Relaxed structures: Ba2TiPbO6

In Ba2TiPbO6, every Ba atom was replaced by Ca or Sr. Each began in the structure of Ba2TiPbO6, and the atoms and the lattice relaxed within its symmetry.

Ca2TiPbO6 (Amm2), unstable to distortion according to a learned potential, relaxed in PBE (VASP):
{"group": "Amm2", "cell": {"a": 7.941, "b": 5.813, "c": 6.277}, "sites": [["Ca", "4c", 0.2655, 0, 0.9083], ["O", "4c", 0.2695, 0, 0.5457], ["O", "4d", 0, 0.2154, 0.7988], ["O", "4e", 0.5, 0.2468, 0.7933], ["Pb", "2a", 0, 0, 0.5025], ["Ti", "2b", 0.5, 0, 0.4632]]}

Sr2TiPbO6 (Amm2), unstable to distortion according to a learned potential, relaxed in r2SCAN (VASP) (doubtful):
{"group": "Amm2", "cell": {"a": 8.051, "b": 5.828, "c": 5.913}, "sites": [["O", "4c", 0.2675, 0, 0.5292], ["O", "4d", 0, 0.2343, 0.7762], ["O", "4e", 0.5, 0.2419, 0.2655], ["Pb", "2a", 0, 0, 0.5056], ["Sr", "4c", 0.265, 0, 0.9713], ["Ti", "2b", 0.5, 0, 0.4677]]}

Sr2TiPbO6 (Amm2), held on the lattice of Ba2TiPbO6, relaxed in r2SCAN (VASP):
{"group": "Amm2", "cell": {"a": 8.177, "b": 5.95, "c": 6.008}, "sites": [["O", "4c", 0.2686, 0, 0.5304], ["O", "4d", 0, 0.2289, 0.7841], ["O", "4e", 0.5, 0.2394, 0.2696], ["Pb", "2a", 0, 0, 0.506], ["Sr", "4c", 0.2658, 0, 0.9605], ["Ti", "2b", 0.5, 0, 0.4626]]}

Sr2TiPbO6 (Amm2), held on the lattice of Ba2TiPbO6, relaxed in PBE (VASP):
{"group": "Amm2", "cell": {"a": 8.202, "b": 6.03, "c": 6.119}, "sites": [["O", "4c", 0.2702, 0, 0.5339], ["O", "4d", 0, 0.2218, 0.7927], ["O", "4e", 0.5, 0.2381, 0.2717], ["Pb", "2a", 0, 0, 0.5048], ["Sr", "4c", 0.2665, 0, 0.9498], ["Ti", "2b", 0.5, 0, 0.4567]]}
